Relaxed structures: TiC

Hydrostatic pressure was applied to TiC. The atoms and the lattice relaxed at each pressure.

TiC (Fm-3m), at 3 GPa, relaxed in PBEsol (Quantum ESPRESSO):
{"group": "Fm-3m", "cell": {"a": 4.277}, "sites": [["C", "4b", 0, 0, 0.5], ["Ti", "4a", 0, 0, 0]]}

TiC (Fm-3m), at 3 GPa, relaxed in MS2 (GPAW):
{"group": "Fm-3m", "cell": {"a": 4.311}, "sites": [["C", "4b", 0, 0, 0.5], ["Ti", "4a", 0, 0, 0]]}

TiC (Fm-3m), at 3 GPa, relaxed in PBE (CP2K):
{"group": "Fm-3m", "cell": {"a": 4.312}, "sites": [["C", "4b", 0, 0, 0.5], ["Ti", "4a", 0, 0, 0]]}

TiC (Fm-3m), at 6 GPa, relaxed in PBEsol (Quantum ESPRESSO):
{"group": "Fm-3m", "cell": {"a": 4.262}, "sites": [["C", "4b", 0, 0, 0.5], ["Ti", "4a", 0, 0, 0]]}

TiC (Fm-3m), at 6 GPa, relaxed in MS2 (GPAW):
{"group": "Fm-3m", "cell": {"a": 4.296}, "sites": [["C", "4b", 0, 0, 0.5], ["Ti", "4a", 0, 0, 0]]}

TiC (Fm-3m), at 12 GPa, relaxed in PBEsol (Quantum ESPRESSO):
{"group": "Fm-3m", "cell": {"a": 4.234}, "sites": [["C", "4b", 0, 0, 0.5], ["Ti", "4a", 0, 0, 0]]}

TiC (Fm-3m), at 12 GPa, relaxed in PBE (VASP):
{"group": "Fm-3m", "cell": {"a": 4.273}, "sites": [["C", "4b", 0, 0, 0.5], ["Ti", "4a", 0, 0, 0]]}

TiC (Fm-3m), at 12 GPa, relaxed in MS2 (GPAW):
{"group": "Fm-3m", "cell": {"a": 4.267}, "sites": [["C", "4b", 0, 0, 0.5], ["Ti", "4a", 0, 0, 0]]}
